Computed properties of In2Al4Te5Se (Cm)

In2Al4Te5Se was built from In2Ga4Te5Se (Cm; itself made from GaTe by substitution) by replacing Ga by Al.

Method
Structure relaxed by HSE06+D3 in the program VASP. Relaxed separately: r2SCAN+D3(BJ) (VASP) and the machine-learned potential PET-OMAD-S+D3(BJ).

Computing times, on virtual CPUs of a shared AMD EPYC server
Method | k-points | One run
HSE06+D3 (VASP) | 3×3×2 | 4.4 min on 12 CPUs
r2SCAN+D3(BJ) (VASP) | 6×6×3 | 5.4 min on 2 CPUs
mBJ (VASP) | 6×6×3 | 23 min on 1 CPU
MS-B86bl (VASP) | 6×6×3 | 9.7 min on 1 CPU
PET-OMAD-S+D3(BJ) | n/a | under 1 s on 1 CPU
One run is the wall time to compute the 12-atom cell from scratch, at fixed geometry with those k-points, plus any analysis of its bands, orbitals and charges, which differs between methods. Semilocal runs correct the energies, forces and stresses of HSE06+D3 (VASP) for a coarse k-mesh, and a single run's time leaves them out.

Spin-orbit coupling is left out of the properties listed below, though the crystal holds Te. HSE06+D3 (VASP): In tests on layered crystals, this functional mostly had a layer's own lattice within 1%, but put the layers 2 to 3% too far apart. The HSE06+D3 k-mesh is coarse, which can put its gap about 0.1 eV off.

Structure
Monoclinic, Cm (No. 8), with a = 18.179 Å, b = 4.107 Å, c = 10.788 Å, β = 105.7°
Al 2a (0.1341, 0, 0.4278), 2a (0.8581, 0, 0.5709), 2a (0.7557, 0, 0.6919), 2a (0.4289, 0, 0.9009)
Se 2a (0.8456, 0, 0.3432)
In 2a (0.2481, 0, 0.3189), 2a (0.5645, 0, 0.0746)
Te 2a (0.1676, 0, 0.0539), 2a (0.8428, 0, 0.9362), 2a (0.1596, 0, 0.6808), 2a (0.5436, 0, 0.3339), 2a (0.4514, 0, 0.6670)

Properties
Property | Method and value
Band gap (eV) | HSE06+D3 gives 2.12, r2SCAN+D3(BJ) gives 1.74
Formation energy (eV/atom) | r2SCAN+D3(BJ) gives −0.481, PET-OMAD-S+D3(BJ) gives −0.277
Volume per atom (Å³) | HSE06+D3 gives 32.31, r2SCAN+D3(BJ) gives 31.91, PET-OMAD-S+D3(BJ) gives 28.73
Bulk modulus (GPa) | PET-OMAD-S+D3(BJ) gives 30

In HSE06+D3 the gap is nearly direct. Rev-vdW-DF2 in the program VASP disagrees on the band gap, giving 1.16 eV.

Stability
At 0 K, PET-OMAD-S+D3(BJ) finds no imaginary vibration in a supercell of 24 atoms.